Relaxed structures: BaMnNiAs2

In BaMnNiAs2, a fraction x of the As atoms was replaced by Sb. Every composition used one cell of 10 atoms with 4 of these sites, and the atoms and the lattice relaxed.

BaMnNiAs2 (F222), spin-polarized, relaxed in PBEsol:
{"group": "F222", "cell": {"a": 5.625, "b": 5.64, "c": 12.55}, "sites": [["As", "8g", 0, 0, 0.353], ["Ba", "4a", 0, 0, 0], ["Mn", "4d", 0.25, 0.25, 0.75], ["Ni", "4c", 0.25, 0.25, 0.25]]}

BaMnNiAs2 (F222), spin-polarized, relaxed in r2SCAN (doubtful):
{"group": "F222", "cell": {"a": 5.756, "b": 5.76, "c": 12.91}, "sites": [["As", "8g", 0, 0, 0.3531], ["Ba", "4a", 0, 0, 0], ["Mn", "4d", 0.25, 0.25, 0.75], ["Ni", "4c", 0.25, 0.25, 0.25]]}

BaMnNiSbAs (C2221), spin-polarized, relaxed in r2SCAN:
{"group": "C222_1", "cell": {"a": 6.159, "b": 12.887, "c": 5.944}, "sites": [["As", "4b", 0, 0.1054, 0.25], ["Ba", "4b", 0, 0.2512, 0.75], ["Mn", "4a", 0.2204, 0, 0.5], ["Ni", "4a", 0.2213, 0, 0], ["Sb", "4b", 0, 0.3984, 0.25]]}

BaMnNiSbAs (C2221), spin-polarized, relaxed in HSE06 (doubtful):
{"group": "C222_1", "cell": {"a": 6.281, "b": 12.624, "c": 6.143}, "sites": [["As", "4b", 0, 0.1158, 0.25], ["Ba", "4b", 0, 0.2514, 0.75], ["Mn", "4a", 0.2174, 0, 0.5], ["Ni", "4a", 0.2232, 0, 0], ["Sb", "4b", 0, 0.3936, 0.25]]}

Ba2Mn2Ni2Sb3As (C2), spin-polarized, relaxed in HSE06 (doubtful):
{"group": "C2", "cell": {"a": 6.32, "b": 12.7, "c": 6.318, "beta": 90.38}, "sites": [["As", "2a", 0, 0.365, 0], ["Ba", "2a", 0, 0.9933, 0], ["Ba", "2b", 0, 0.499, 0.5], ["Mn", "4c", 0.2323, 0.2535, 0.2341], ["Ni", "4c", 0.229, 0.2538, 0.7694], ["Sb", "2a", 0, 0.6366, 0], ["Sb", "2b", 0, 0.1346, 0.5], ["Sb", "2b", 0, 0.857, 0.5]]}

BaMnNiSb2 (F222), spin-polarized, relaxed in PBEsol:
{"group": "F222", "cell": {"a": 6.329, "b": 6.331, "c": 11.597}, "sites": [["Ba", "4a", 0, 0, 0], ["Mn", "4d", 0.25, 0.25, 0.75], ["Ni", "4c", 0.25, 0.25, 0.25], ["Sb", "8g", 0, 0, 0.3588]]}
